Relaxed structures: SnSe

Biaxial strain was applied to a sheet of SnSe in its plane. Positive strain is tensile. Only the atoms relaxed in the strained cells.

A sheet of SnSe, relaxed in PW91 (GPAW):
4
Lattice="4.2819 0 0 0 4.3952 0 0 0 16.0214" pbc="T T F"
Sn 1.07 4.005 6.628
Se 3.211 2.05 6.684
Se 1.07 4.247 9.337
Sn 3.211 1.807 9.394

A sheet of SnSe, -2% biaxial strain in its plane, relaxed in PBE (VASP) (doubtful):
4
Lattice="4.2065 0 0 0 4.3214 0 0 0 16.0214" pbc="T T F"
Sn 1.052 3.988 6.617
Se 3.155 1.965 6.677
Se 1.052 4.125 9.344
Sn 3.155 1.828 9.405

A sheet of SnSe, -2% biaxial strain in its plane, relaxed in PW91 (GPAW):
4
Lattice="4.1963 0 0 0 4.3075 0 0 0 16.0214" pbc="T T F"
Sn 1.049 3.979 6.616
Se 3.147 1.955 6.682
Se 1.049 4.108 9.339
Sn 3.147 1.826 9.405

A sheet of SnSe, -2% biaxial strain in its plane, relaxed in r2SCAN (GPAW) (doubtful: it relaxed to a cell whose proportions differ from the given one's by over 8%):
4
Lattice="4.0718 0 0 0 4.5241 0 0 0 16.0214" pbc="T T F"
Sn 1.018 4.056 6.518
Se 3.054 2.176 6.828
Se 1.018 4.439 9.193
Sn 3.054 1.794 9.504

A sheet of SnSe, -1% biaxial strain in its plane, relaxed in PBE (VASP) (doubtful):
4
Lattice="4.2495 0 0 0 4.3655 0 0 0 16.0214" pbc="T T F"
Sn 1.062 4.003 6.625
Se 3.187 2.011 6.676
Se 1.062 4.194 9.345
Sn 3.187 1.82 9.397

A sheet of SnSe, -1% biaxial strain in its plane, relaxed in PW91 (GPAW):
4
Lattice="4.2391 0 0 0 4.3514 0 0 0 16.0214" pbc="T T F"
Sn 1.06 3.989 6.624
Se 3.179 2.005 6.682
Se 1.06 4.181 9.34
Sn 3.179 1.814 9.398

A sheet of SnSe, -1% biaxial strain in its plane, relaxed in r2SCAN (GPAW) (doubtful: it relaxed to a cell whose proportions differ from the given one's by over 8%):
4
Lattice="4.1134 0 0 0 4.5703 0 0 0 16.0214" pbc="T T F"
Sn 1.028 4.083 6.536
Se 3.085 2.213 6.816
Se 1.028 4.498 9.205
Sn 3.085 1.798 9.485

A sheet of SnSe, +1% biaxial strain in its plane, relaxed in PBE (VASP) (doubtful):
4
Lattice="4.3353 0 0 0 4.4537 0 0 0 16.0214" pbc="T T F"
Sn 1.084 4.035 6.632
Se 3.251 2.101 6.683
Se 1.084 4.327 9.338
Sn 3.251 1.808 9.389

A sheet of SnSe, +1% biaxial strain in its plane, relaxed in PW91 (GPAW):
4
Lattice="4.3248 0 0 0 4.4394 0 0 0 16.0214" pbc="T T F"
Sn 1.081 4.022 6.631
Se 3.244 2.094 6.689
Se 1.081 4.313 9.333
Sn 3.244 1.802 9.391

A sheet of SnSe, +1% biaxial strain in its plane, relaxed in r2SCAN (GPAW) (doubtful: it relaxed to a cell whose proportions differ from the given one's by over 8%):
4
Lattice="4.1965 0 0 0 4.6626 0 0 0 16.0214" pbc="T T F"
Sn 1.049 4.135 6.56
Se 3.147 2.288 6.808
Se 1.049 4.619 9.213
Sn 3.147 1.804 9.461

A sheet of SnSe, +2% biaxial strain in its plane, relaxed in PBE (VASP) (doubtful):
4
Lattice="4.3782 0 0 0 4.4978 0 0 0 16.0214" pbc="T T F"
Sn 1.095 4.053 6.634
Se 3.284 2.143 6.69
Se 1.095 4.392 9.332
Sn 3.284 1.804 9.387

A sheet of SnSe, +2% biaxial strain in its plane, relaxed in PW91 (GPAW):
4
Lattice="4.3676 0 0 0 4.4833 0 0 0 16.0214" pbc="T T F"
Sn 1.092 4.04 6.633
Se 3.276 2.136 6.695
Se 1.092 4.377 9.327
Sn 3.276 1.799 9.388

A sheet of SnSe, +2% biaxial strain in its plane, relaxed in r2SCAN (GPAW) (doubtful: it relaxed to a cell whose proportions differ from the given one's by over 8%):
4
Lattice="4.238 0 0 0 4.7088 0 0 0 16.0214" pbc="T T F"
Sn 1.06 4.161 6.569
Se 3.179 2.326 6.808
Se 1.06 4.68 9.213
Sn 3.179 1.807 9.453
